Relaxed structures: W4S5Se3

Biaxial strain was applied to W4S5Se3 in the (001) plane. Positive strain is tensile. Indices refer to the conventional cell of the ordered crystal (Pm). On the hexagonal axes of the simpler crystal in which S and Se aren't told apart, (001) is of the type {0001}. The atoms and the rest of the lattice relaxed, so that the only stress is the imposed one.

W4S5Se3 (Pm), -1% biaxial strain in the (001) plane, relaxed in PBE+D3(BJ) (VASP):
{"group": "Pm", "cell": {"a": 5.484, "b": 3.167, "c": 12.448, "beta": 90.01}, "sites": [["S", "1a", 0.3325, 0, 0.1229], ["S", "1a", 0.3335, 0, 0.3754], ["S", "1b", 0.1669, 0.5, 0.8785], ["S", "1b", 0.8331, 0.5, 0.3754], ["S", "1b", 0.8339, 0.5, 0.1232], ["Se", "1a", 0.6663, 0, 0.6148], ["Se", "1a", 0.6667, 0, 0.8921], ["Se", "1b", 0.1671, 0.5, 0.6128], ["W", "1a", 0.331, 0, 0.7533], ["W", "1a", 0.6665, 0, 0.2491], ["W", "1b", 0.1668, 0.5, 0.2494], ["W", "1b", 0.8358, 0.5, 0.7532]]}

W4S5Se3 (Pm), -0.5% biaxial strain in the (001) plane, relaxed in PBE+D3(BJ) (VASP):
{"group": "Pm", "cell": {"a": 5.511, "b": 3.183, "c": 12.425, "beta": 90.02}, "sites": [["S", "1a", 0.3324, 0, 0.1232], ["S", "1a", 0.3335, 0, 0.3752], ["S", "1b", 0.167, 0.5, 0.8783], ["S", "1b", 0.833, 0.5, 0.3751], ["S", "1b", 0.8338, 0.5, 0.1234], ["Se", "1a", 0.6663, 0, 0.6151], ["Se", "1a", 0.6668, 0, 0.8918], ["Se", "1b", 0.1672, 0.5, 0.613], ["W", "1a", 0.3309, 0, 0.7533], ["W", "1a", 0.6664, 0, 0.2491], ["W", "1b", 0.1667, 0.5, 0.2494], ["W", "1b", 0.8361, 0.5, 0.7532]]}

W4S5Se3 (Pm), +0.5% biaxial strain in the (001) plane, relaxed in PBE+D3(BJ) (VASP):
{"group": "Pm", "cell": {"a": 5.567, "b": 3.215, "c": 12.382, "beta": 90.02}, "sites": [["S", "1a", 0.3324, 0, 0.1236], ["S", "1a", 0.3335, 0, 0.3747], ["S", "1b", 0.167, 0.5, 0.8778], ["S", "1b", 0.833, 0.5, 0.3747], ["S", "1b", 0.8337, 0.5, 0.1238], ["Se", "1a", 0.6663, 0, 0.6158], ["Se", "1a", 0.6667, 0, 0.8912], ["Se", "1b", 0.1673, 0.5, 0.6134], ["W", "1a", 0.3306, 0, 0.7533], ["W", "1a", 0.6664, 0, 0.2491], ["W", "1b", 0.1667, 0.5, 0.2493], ["W", "1b", 0.8364, 0.5, 0.7532]]}

W4S5Se3 (Pm), +1% biaxial strain in the (001) plane, relaxed in PBE+D3(BJ) (VASP):
{"group": "Pm", "cell": {"a": 5.594, "b": 3.231, "c": 12.361, "beta": 90.02}, "sites": [["S", "1a", 0.3325, 0, 0.1238], ["S", "1a", 0.3335, 0, 0.3745], ["S", "1b", 0.167, 0.5, 0.8776], ["S", "1b", 0.833, 0.5, 0.3745], ["S", "1b", 0.8337, 0.5, 0.1241], ["Se", "1a", 0.6663, 0, 0.6161], ["Se", "1a", 0.6667, 0, 0.8909], ["Se", "1b", 0.1673, 0.5, 0.6136], ["W", "1a", 0.3304, 0, 0.7533], ["W", "1a", 0.6664, 0, 0.2491], ["W", "1b", 0.1667, 0.5, 0.2493], ["W", "1b", 0.8366, 0.5, 0.7532]]}

W4S5Se3 (Pm), +1% biaxial strain in the (001) plane, other dimensions held, relaxed in PBE+D3(BJ) (VASP):
{"group": "Pm", "cell": {"a": 5.594, "b": 3.231, "c": 12.404, "beta": 90.02}, "sites": [["S", "1a", 0.3325, 0, 0.1242], ["S", "1a", 0.3334, 0, 0.3741], ["S", "1b", 0.167, 0.5, 0.8771], ["S", "1b", 0.833, 0.5, 0.3741], ["S", "1b", 0.8337, 0.5, 0.1245], ["Se", "1a", 0.6663, 0, 0.6165], ["Se", "1a", 0.6667, 0, 0.8905], ["Se", "1b", 0.1673, 0.5, 0.614], ["W", "1a", 0.3305, 0, 0.7533], ["W", "1a", 0.6664, 0, 0.2491], ["W", "1b", 0.1666, 0.5, 0.2493], ["W", "1b", 0.8366, 0.5, 0.7532]]}
